Hexagonal Mg3S2Te from first principles

Mg3S2Te was built from Cd3S2Te (P63mc; itself made from CdS by substitution) by replacing Cd by Mg.

Method
r2SCAN: meta-GGA DFT (VASP), gave the structure
HSE06: hybrid DFT (VASP), at the r2SCAN geometry
PBEsol: plane-wave DFT (VASP), relaxed for itself

Computing times, on virtual CPUs of a shared Intel Xeon server
Method | k-points | One run
r2SCAN (VASP) | 7×7×1 | 2.7 min on 1 CPU
PBEsol (VASP) | 7×7×1 | 64 s on 1 CPU
MGGAC (VASP) | 7×7×1 | 3.4 min on 1 CPU
ωB97X (VASP) | 4×4×1 | 2.2 min on 2 CPUs
HSE06 (VASP) | 4×4×1 | 2.7 min on 2 CPUs
One run is the wall time to compute the 12-atom cell from scratch, at fixed geometry with those k-points, plus any analysis of its bands, orbitals and charges, which differs between methods.

Spin-orbit coupling is left out of the properties listed below, though the crystal holds Te. The formation energy's elemental references include the S8 molecule.

Properties
Property | r2SCAN | HSE06 | PBEsol
Band gap (eV) | 2.07 | 2.33 | 1.39
Formation energy (eV/atom) | −1.402 | n/a | −1.172
Volume per atom (Å³) | 25.91 | n/a | 25.72
Mean static permittivity | n/a | n/a | 7.7
Bulk modulus (GPa) | 50 | n/a | 48

In r2SCAN the gap is direct; the valence edge is mainly Te p; the conduction edge is mainly S s and Mg s. ωB97X typically makes a semiconductor's gap 4.2 eV too wide. The hybrid ωB97X in the program VASP disagrees on the band gap, giving 6.74 eV.

Stability
At 0 K, PBEsol finds no imaginary vibration at the zone centre.

Structure
The crystal is hexagonal (P63mc). Its primitive cell in POSCAR format:
Mg3S2Te
1.0
4.1998 0 0
-2.0999 3.6371 0
0 0 20.3526
S Mg Te
4 6 2
Direct
0.3333 0.6667 0.1202
0.6667 0.3333 0.6202
0.3333 0.6667 0.4678
0.6667 0.3333 0.9678
0.6667 0.3333 0.1518
0.3333 0.6667 0.0001
0.6667 0.3333 0.5001
0.3333 0.6667 0.3475
0.6667 0.3333 0.8475
0.3333 0.6667 0.6518
0.6667 0.3333 0.2896
0.3333 0.6667 0.7896